MgZn4O8 (F-43m)

MgZn4O8 was modelled from MgMn4O8 (F222) by replacing Mn by Zn.

GPAW relaxed the cell in PBE, with GPAW's PBE PAW data sets, plane waves to 800 eV, Gaussian smearing of 0.1 eV. A copy was also relaxed with the machine-learned potential MACE-MPA-0.

Computing times, on virtual CPUs of a shared server
Method | k-points | One run
PBE (GPAW) | 6×6×6 | 5.8 min on 4 CPUs
SCAN (VASP) | 6×6×6 | not given
MACE-MPA-0 | n/a | 1 s on 1 CPU
One run is the wall time to compute the 13-atom cell from scratch, at fixed geometry with those k-points, plus any analysis of its bands, orbitals and charges, which differs between methods.

The density of states is a broadened average over interpolated bands, and can be 20% or more from the value at the Fermi level itself. The orbitals' densities at the program's own Fermi level add up to more than the PBE density of states. Two such values in three are over 10% too low, and some by half.

{"space_group": "F-43m (No. 216)", "abc_angstrom": [8.513, 8.513, 8.513], "angles": [90, 90, 90], "sites": [["O", "16e", 0.1383, 0.1383, 0.1383], ["O", "16e", 0.1143, 0.1143, 0.6143], ["Mg", "4d", 0.25, 0.25, 0.75], ["Zn", "16e", 0.1249, 0.1249, 0.3751]]}

Formation energy (eV/atom): PBE gives −0.743
Volume per atom (Å³): PBE gives 11.86, MACE-MPA-0 gives 12.28
Bulk modulus (GPa): MACE-MPA-0 gives 67
Density of states within 0.4 eV of E_F (states/eV per atom): PBE gives 1.24

It has no band gap in PBE, and the states at the Fermi level are mainly O p.

At 0 K, MACE-MPA-0 finds no imaginary vibration at the zone centre.